Relaxed structures: CuAlSe2

Biaxial strain was applied to CuAlSe2 in the (001) plane. Positive strain is tensile. Indices refer to the conventional cell of the ordered crystal (Amm2). The atoms and the rest of the lattice relaxed, so that the only stress is the imposed one.

CuAlSe2 (Amm2), -1% biaxial strain in the (001) plane, relaxed in rev-vdW-DF2 (VASP):
{"group": "Amm2", "cell": {"a": 3.519, "b": 3.495, "c": 13.049}, "sites": [["Al", "2a", 0, 0, 0.1796], ["Cu", "2b", 0.5, 0, 0.8354], ["Se", "2a", 0, 0, 0.3652], ["Se", "2b", 0.5, 0, 0.6198]]}

CuAlSe2 (Amm2), +1% biaxial strain in the (001) plane, relaxed in rev-vdW-DF2 (VASP):
{"group": "Amm2", "cell": {"a": 3.591, "b": 3.566, "c": 12.919}, "sites": [["Al", "2a", 0, 0, 0.1772], ["Cu", "2b", 0.5, 0, 0.8377], ["Se", "2a", 0, 0, 0.3643], ["Se", "2b", 0.5, 0, 0.6208]]}

CuAlSe2 (Amm2), +2% biaxial strain in the (001) plane, relaxed in rev-vdW-DF2 (VASP):
{"group": "Amm2", "cell": {"a": 3.626, "b": 3.601, "c": 12.837}, "sites": [["Al", "2a", 0, 0, 0.1765], ["Cu", "2b", 0.5, 0, 0.8373], ["Se", "2a", 0, 0, 0.3645], ["Se", "2b", 0.5, 0, 0.6217]]}

CuAlSe2 (Amm2), +2% biaxial strain in the (001) plane, other dimensions held, relaxed in rev-vdW-DF2 (VASP):
{"group": "Amm2", "cell": {"a": 3.626, "b": 3.601, "c": 12.992}, "sites": [["Al", "2a", 0, 0, 0.1772], ["Cu", "2b", 0.5, 0, 0.8371], ["Se", "2a", 0, 0, 0.3632], ["Se", "2b", 0.5, 0, 0.6225]]}
